Relaxed structures: NbS2

In NbS2, every Nb atom was replaced by V or Ta. Each began in the structure of NbS2, and the atoms and the lattice relaxed within its symmetry.

NbS2 (R3m), relaxed in vdW-DF-cx (SIESTA):
{"group": "R3m", "cell": {"a": 3.308, "c": 17.842}, "sites": [["Nb", "3a", 0, 0, 0.9996], ["S", "3a", 0, 0, 0.2449], ["S", "3a", 0, 0, 0.4215]]}

VS2 (R3m), spin-polarized, relaxed in PBE+D3(BJ) (VASP):
{"group": "R3m", "cell": {"a": 3.138, "c": 17.111}, "sites": [["S", "3a", 0, 0, 0.5804], ["S", "3a", 0, 0, 0.7532], ["V", "3a", 0, 0, 0.0005]]}

TaS2 (R3m), relaxed in vdW-DF-cx (SIESTA):
{"group": "R3m", "cell": {"a": 3.301, "c": 17.872}, "sites": [["S", "3a", 0, 0, 0.2453], ["S", "3a", 0, 0, 0.4211], ["Ta", "3a", 0, 0, 0.9997]]}

VS2 (R3m), held on the lattice of NbS2, spin-polarized, relaxed in PBE+D3(BJ) (VASP):
{"group": "R3m", "cell": {"a": 3.3, "c": 17.664}, "sites": [["S", "3a", 0, 0, 0.5848], ["S", "3a", 0, 0, 0.7488], ["V", "3a", 0, 0, 0.0004]]}
